Computed properties of Cu2ZnPbS4 (Pmn21)

Cu2ZnPbS4 was derived from Cu2ZnSnS4 (Pmn21) by replacing Sn by Pb.

PBEsol: plane-wave DFT (VASP), gave the structure
PET-OMat-S: machine-learned potential, relaxed for itself

Computing times, on virtual CPUs of a shared server
Method | k-points | One run
PBEsol (VASP) | 5×5×6 | not given
SCAN (GPAW) | 5×5×6 | 26 min on 8 CPUs
PET-OMat-S | n/a | under 1 s on 1 CPU
One run is the wall time to compute the 16-atom cell from scratch, at fixed geometry with those k-points, plus any analysis of its bands, orbitals and charges, which differs between methods.

The density of states is a broadened average over interpolated bands, and can be 20% or more from the value at the Fermi level itself. The formation energy's elemental references include the S8 molecule.

data_Cu2ZnPbS4
_symmetry_space_group_name_H-M 'Pmn21'
_symmetry_Int_Tables_number 31
_cell_length_a 7.693
_cell_length_b 6.633
_cell_length_c 6.333
_cell_angle_alpha 90
_cell_angle_beta 90
_cell_angle_gamma 90
loop_
_atom_site_label
_atom_site_fract_x
_atom_site_fract_y
_atom_site_fract_z
S1 0.2296 0.3531 0.1438
S2 0 0.8319 0.086
S3 0 0.2061 0.6319
Cu1 0.2482 0.667 0.0013
Zn1 0 0.173 0.9978
Pb1 0 0.8361 0.4992

Method | Formation energy (eV/atom) | Volume per atom (Å³) | Bulk modulus (GPa) | Density of states within 0.4 eV of E_F (states/eV per atom)
PBEsol | −0.372 | 20.20 | n/a | 0.42
PET-OMat-S | −0.369 | 21.15 | 63 | n/a

It has no band gap in PBEsol, and the states at the Fermi level are mainly S p and Cu d.

At 0 K, PET-OMat-S finds no imaginary vibration in a supercell of 64 atoms.